Relaxed structures: Fe2PCl

A uniaxial stress strained Fe2PCl along [110]. Positive strain is tensile. The atoms and the rest of the lattice relaxed, so that the only stress is the imposed one.

Fe2PCl (P4mm), -2% uniaxial strain along [110], spin-polarized, relaxed in rev-vdW-DF2 (VASP):
{"group": "Cmm2", "cell": {"a": 4.766, "b": 4.86, "c": 5.714}, "sites": [["Cl", "2b", 0, 0.5, 0.711], ["Fe", "4c", 0.25, 0.25, 0.0075], ["P", "2a", 0, 0, 0.274]]}

Fe2PCl (P4mm), -1% uniaxial strain along [110], spin-polarized, relaxed in rev-vdW-DF2 (VASP):
{"group": "Cmm2", "cell": {"a": 4.814, "b": 4.861, "c": 5.689}, "sites": [["Cl", "2b", 0, 0.5, 0.7112], ["Fe", "4c", 0.25, 0.25, 0.0076], ["P", "2a", 0, 0, 0.2735]]}

Fe2PCl (P4mm), +1% uniaxial strain along [110], spin-polarized, relaxed in rev-vdW-DF2 (VASP):
{"group": "Cmm2", "cell": {"a": 4.865, "b": 4.912, "c": 5.64}, "sites": [["Cl", "2b", 0, 0.5, 0.2882], ["Fe", "4c", 0.25, 0.25, 0.992], ["P", "2a", 0, 0, 0.7278]]}

Fe2PCl (P4mm), +2% uniaxial strain along [110], spin-polarized, relaxed in rev-vdW-DF2 (VASP):
{"group": "Cmm2", "cell": {"a": 4.869, "b": 4.96, "c": 5.617}, "sites": [["Cl", "2b", 0, 0.5, 0.2879], ["Fe", "4c", 0.25, 0.25, 0.9917], ["P", "2a", 0, 0, 0.7286]]}

Fe2PCl (P4mm), +2% uniaxial strain along [110], other dimensions held, spin-polarized, relaxed in rev-vdW-DF2 (VASP):
{"group": "Cmm2", "cell": {"a": 4.863, "b": 4.96, "c": 5.664}, "sites": [["Cl", "2b", 0, 0.5, 0.2864], ["Fe", "4c", 0.25, 0.25, 0.9917], ["P", "2a", 0, 0, 0.7302]]}
